Triclinic CuCrCl3Br from first principles

CuCrCl3Br was derived from CuFeCl3Br (P1) by replacing Fe by Cr.

Method
Our DFT code relaxed the cell in PBEsol, with our DFT code's soft PAW datasets, plane waves to 420 eV, Gaussian smearing of 0.1 eV. A copy was also relaxed with the hybrid HSE06 (our DFT code) and the machine-learned potential PET-OMat-S.

Computing times, on virtual CPUs of a shared AMD EPYC server
Method | k-points | One run
PBEsol (our DFT code) | 6×6×4 | 2.7 min on 2 CPUs
r2SCAN (our DFT code) | 6×6×4 | 2.3 min on 2 CPUs
r2SCANh (VASP) | 3×3×2 | not given
HSE06 (our DFT code) | 6×6×4 | 2.5 min on 16 CPUs
HSE06 (VASP) | 4×4×2 | not given
PET-OMat-S | n/a | under 1 s on 1 CPU
One run is the wall time to compute the 12-atom cell from scratch, at fixed geometry with those k-points, plus any analysis of its bands, orbitals and charges, which differs between methods. Semilocal runs correct the energies, forces and stresses of r2SCANh (VASP) for a coarse k-mesh, and a single run's time leaves them out.

The formation energy's elemental references include the Br2 molecule. Bulk CuCrCl3Br was computed with one antiparallel order, which can lower its symmetry. At its relaxed geometry under PBEsol, the parallel order ends about 20 meV per magnetic atom lower, so the moment, gap and stability given are not the ground state's.

Structure
The crystal is triclinic (P1). Its 12-atom cell in POSCAR format:
CuCrCl3Br
1.0
5.7348 0.093 -0.217
0.1097 5.0445 0.0087
-0.3802 0.2315 10.3089
Cl Cr Cu Br
6 2 2 2
Direct
0.2754 0.2155 0.1231
0.2438 0.7929 0.3797
0.7708 0.7763 0.1197
0.7754 0.7155 0.6232
0.7438 0.2929 0.8797
0.2708 0.2763 0.6197
0.5032 0.9331 0.2466
0.0032 0.4331 0.7466
0.9995 0.0209 0.9945
0.4995 0.5209 0.4945
0.7311 0.2307 0.3676
0.2311 0.7307 0.8676

Stability
At 0 K, PET-OMat-S finds no imaginary vibration in a supercell of 48 atoms.

Properties
Method | Band gap (eV) | Formation energy (eV/atom) | Volume per atom (Å³) | Bulk modulus (GPa)
PBEsol | 0.26 | −0.700 | 24.81 | n/a
HSE06 | 1.91 | −0.938 | 29.18 | n/a
PET-OMat-S | n/a | −0.856 | 28.67 | 5

PBEsol+DMFT in the program w2dynamics has no result, as its self-consistent loop didn't settle.